Relaxed structures: CrRh2Sn

In CrRh2Sn, one Sn atom in 8 was replaced by In or Bi. All runs used one cell of 32 atoms, in which the atoms and the lattice relaxed.

In substituting for Sn in CrRh2Sn (I4/mmm), 1 in 8, spin-polarized, relaxed in PBEsol:
{"group": "I4/mmm", "cell": {"a": 8.075, "c": 14.435}, "sites": [["Cr", "4d", 0, 0.5, 0.25], ["Cr", "4e", 0, 0, 0.2496], ["Cr", "8h", 0.2488, 0.2488, 0], ["In", "2a", 0, 0, 0], ["Rh", "16n", 0, 0.2496, 0.3751], ["Rh", "16n", 0, 0.2507, 0.1258], ["Sn", "2b", 0, 0, 0.5], ["Sn", "4c", 0, 0.5, 0], ["Sn", "8f", 0.25, 0.25, 0.25]]}

In substituting for Sn in CrRh2Sn (I4/mmm), 1 in 8, spin-polarized, relaxed in r2SCAN:
{"group": "I4/mmm", "cell": {"a": 8.224, "c": 14.316}, "sites": [["Cr", "4d", 0, 0.5, 0.25], ["Cr", "4e", 0, 0, 0.2497], ["Cr", "8h", 0.2487, 0.2487, 0], ["In", "2a", 0, 0, 0], ["Rh", "16n", 0, 0.2496, 0.3751], ["Rh", "16n", 0, 0.2511, 0.126], ["Sn", "2b", 0, 0, 0.5], ["Sn", "4c", 0, 0.5, 0], ["Sn", "8f", 0.25, 0.25, 0.25]]}

Bi substituting for Sn in CrRh2Sn (I4/mmm), 1 in 8, spin-polarized, relaxed in PBEsol:
{"group": "I4/mmm", "cell": {"a": 8.07, "c": 14.57}, "sites": [["Bi", "2a", 0, 0, 0], ["Cr", "4d", 0, 0.5, 0.25], ["Cr", "4e", 0, 0, 0.2507], ["Cr", "8h", 0.247, 0.247, 0.5], ["Rh", "16n", 0, 0.2499, 0.3748], ["Rh", "16n", 0, 0.2527, 0.1267], ["Sn", "2b", 0, 0, 0.5], ["Sn", "4c", 0, 0.5, 0], ["Sn", "8f", 0.25, 0.25, 0.25]]}

Bi substituting for Sn in CrRh2Sn (I4/mmm), 1 in 8, spin-polarized, relaxed in r2SCAN:
{"group": "I4/mmm", "cell": {"a": 8.226, "c": 14.436}, "sites": [["Bi", "2a", 0, 0, 0], ["Cr", "4d", 0, 0.5, 0.25], ["Cr", "4e", 0, 0, 0.2509], ["Cr", "8h", 0.2469, 0.2469, 0.5], ["Rh", "16n", 0, 0.25, 0.3745], ["Rh", "16n", 0, 0.2528, 0.127], ["Sn", "2b", 0, 0, 0.5], ["Sn", "4c", 0, 0.5, 0], ["Sn", "8f", 0.25, 0.25, 0.25]]}
